Relaxed structures: Si8C7Ge

In Si8C7Ge, one C atom in 28 (site 2 of 2) was replaced by B, N or P. All runs used one cell of 64 atoms, in which the atoms and the lattice relaxed.

Si8C7Ge (F-43m), relaxed in r2SCAN:
{"group": "F-43m", "cell": {"a": 9.028}, "sites": [["C", "4d", 0.25, 0.25, 0.75], ["C", "24f", 0, 0, 0.2505], ["Ge", "4c", 0.25, 0.25, 0.25], ["Si", "16e", 0.1131, 0.1131, 0.3869], ["Si", "16e", 0.1254, 0.1254, 0.8746]]}

Si8C7Ge (F-43m), relaxed in PBEsol:
{"group": "F-43m", "cell": {"a": 9.021}, "sites": [["C", "4d", 0.25, 0.25, 0.75], ["C", "24f", 0, 0, 0.2501], ["Ge", "4c", 0.25, 0.25, 0.25], ["Si", "16e", 0.1127, 0.1127, 0.3873], ["Si", "16e", 0.1254, 0.1254, 0.8746]]}

Si8C7Ge (F-43m), relaxed in r2SCAN+D3(BJ):
{"group": "F-43m", "cell": {"a": 8.997}, "sites": [["C", "4d", 0.25, 0.25, 0.75], ["C", "24f", 0, 0, 0.2503], ["Ge", "4c", 0.25, 0.25, 0.25], ["Si", "16e", 0.113, 0.113, 0.387], ["Si", "16e", 0.1254, 0.1254, 0.8746]]}

B substituting for C (site 2 of 2) in Si8C7Ge (F-43m), 1 in 28, spin-polarized, relaxed in r2SCAN:
{"group": "P-43m", "cell": {"a": 9.046}, "sites": [["B", "1b", 0.5, 0.5, 0.5], ["C", "3d", 0, 0, 0.5], ["C", "12i", 0.0003, 0.2498, 0.2498], ["C", "12i", 0.2474, 0.2474, 0.4998], ["Ge", "1a", 0, 0, 0], ["Ge", "3c", 0, 0.5, 0.5], ["Si", "4e", 0.1375, 0.1375, 0.1375], ["Si", "4e", 0.3742, 0.3742, 0.6258], ["Si", "12i", 0.1239, 0.1239, 0.6236], ["Si", "12i", 0.1376, 0.3628, 0.3628]]}

B substituting for C (site 2 of 2) in Si8C7Ge (F-43m), 1 in 28, spin-polarized, relaxed in PBEsol:
{"group": "P-43m", "cell": {"a": 9.036}, "sites": [["B", "1b", 0.5, 0.5, 0.5], ["C", "3d", 0, 0, 0.5], ["C", "12i", 0.0002, 0.2499, 0.7501], ["C", "12i", 0.2475, 0.2475, 0.5005], ["Ge", "1a", 0, 0, 0], ["Ge", "3c", 0, 0.5, 0.5], ["Si", "4e", 0.138, 0.138, 0.138], ["Si", "4e", 0.374, 0.374, 0.626], ["Si", "12i", 0.1239, 0.1239, 0.6238], ["Si", "12i", 0.1383, 0.3622, 0.3622]]}

B substituting for C (site 2 of 2) in Si8C7Ge (F-43m), 1 in 28, spin-polarized, relaxed in r2SCAN+D3(BJ):
{"group": "P-43m", "cell": {"a": 9.015}, "sites": [["B", "1b", 0.5, 0.5, 0.5], ["C", "3d", 0, 0, 0.5], ["C", "12i", 0.0002, 0.2498, 0.2498], ["C", "12i", 0.2474, 0.2474, 0.4999], ["Ge", "1a", 0, 0, 0], ["Ge", "3c", 0, 0.5, 0.5], ["Si", "4e", 0.1374, 0.1374, 0.1374], ["Si", "4e", 0.3742, 0.3742, 0.6258], ["Si", "12i", 0.1238, 0.1238, 0.6236], ["Si", "12i", 0.1375, 0.3628, 0.3628]]}

N substituting for C (site 2 of 2) in Si8C7Ge (F-43m), 1 in 28, relaxed in r2SCAN:
{"group": "P-43m", "cell": {"a": 9.019}, "sites": [["C", "3d", 0, 0, 0.5], ["C", "12i", 0.0005, 0.2501, 0.2501], ["C", "12i", 0.2514, 0.2514, 0.4997], ["Ge", "1a", 0, 0, 0], ["Ge", "3c", 0, 0.5, 0.5], ["N", "1b", 0.5, 0.5, 0.5], ["Si", "4e", 0.137, 0.137, 0.137], ["Si", "4e", 0.373, 0.373, 0.627], ["Si", "12i", 0.125, 0.125, 0.6253], ["Si", "12i", 0.1372, 0.363, 0.363]]}

N substituting for C (site 2 of 2) in Si8C7Ge (F-43m), 1 in 28, relaxed in PBEsol:
{"group": "P-43m", "cell": {"a": 9.013}, "sites": [["C", "3d", 0, 0, 0.5], ["C", "12i", 0.0001, 0.2501, 0.2501], ["C", "12i", 0.2514, 0.2514, 0.4999], ["Ge", "1a", 0, 0, 0], ["Ge", "3c", 0, 0.5, 0.5], ["N", "1b", 0.5, 0.5, 0.5], ["Si", "4e", 0.1373, 0.1373, 0.1373], ["Si", "4e", 0.3731, 0.3731, 0.6269], ["Si", "12i", 0.125, 0.125, 0.6253], ["Si", "12i", 0.1374, 0.3627, 0.3627]]}

N substituting for C (site 2 of 2) in Si8C7Ge (F-43m), 1 in 28, relaxed in r2SCAN+D3(BJ):
{"group": "P-43m", "cell": {"a": 8.988}, "sites": [["C", "3d", 0, 0, 0.5], ["C", "12i", 0.0003, 0.2501, 0.2501], ["C", "12i", 0.2514, 0.2514, 0.4998], ["Ge", "1a", 0, 0, 0], ["Ge", "3c", 0, 0.5, 0.5], ["N", "1b", 0.5, 0.5, 0.5], ["Si", "4e", 0.1371, 0.1371, 0.1371], ["Si", "4e", 0.373, 0.373, 0.627], ["Si", "12i", 0.125, 0.125, 0.6253], ["Si", "12i", 0.1372, 0.3629, 0.3629]]}

P substituting for C (site 2 of 2) in Si8C7Ge (F-43m), 1 in 28, spin-polarized, relaxed in r2SCAN:
{"group": "P-43m", "cell": {"a": 9.076}, "sites": [["C", "3d", 0, 0, 0.5], ["C", "12i", 0.0007, 0.2496, 0.2496], ["C", "12i", 0.2462, 0.2462, 0.5], ["Ge", "1a", 0, 0, 0], ["Ge", "3c", 0, 0.5, 0.5], ["P", "1b", 0.5, 0.5, 0.5], ["Si", "4e", 0.1369, 0.1369, 0.1369], ["Si", "4e", 0.3588, 0.3588, 0.6412], ["Si", "12i", 0.1226, 0.1226, 0.6253], ["Si", "12i", 0.136, 0.3627, 0.3627]]}

P substituting for C (site 2 of 2) in Si8C7Ge (F-43m), 1 in 28, spin-polarized, relaxed in PBEsol:
{"group": "P-43m", "cell": {"a": 9.069}, "sites": [["C", "3d", 0, 0, 0.5], ["C", "12i", 0.0004, 0.2496, 0.2496], ["C", "12i", 0.246, 0.246, 0.5002], ["Ge", "1a", 0, 0, 0], ["Ge", "3c", 0, 0.5, 0.5], ["P", "1b", 0.5, 0.5, 0.5], ["Si", "4e", 0.1372, 0.1372, 0.1372], ["Si", "4e", 0.3585, 0.3585, 0.6415], ["Si", "12i", 0.1226, 0.1226, 0.6254], ["Si", "12i", 0.1364, 0.3624, 0.3624]]}

P substituting for C (site 2 of 2) in Si8C7Ge (F-43m), 1 in 28, spin-polarized, relaxed in r2SCAN+D3(BJ):
{"group": "P-43m", "cell": {"a": 9.045}, "sites": [["C", "3d", 0, 0, 0.5], ["C", "12i", 0.0007, 0.2497, 0.2497], ["C", "12i", 0.2463, 0.2463, 0.5001], ["Ge", "1a", 0, 0, 0], ["Ge", "3c", 0, 0.5, 0.5], ["P", "1b", 0.5, 0.5, 0.5], ["Si", "4e", 0.1369, 0.1369, 0.1369], ["Si", "4e", 0.3587, 0.3587, 0.6413], ["Si", "12i", 0.1228, 0.1228, 0.6251], ["Si", "12i", 0.1363, 0.3627, 0.3627]]}
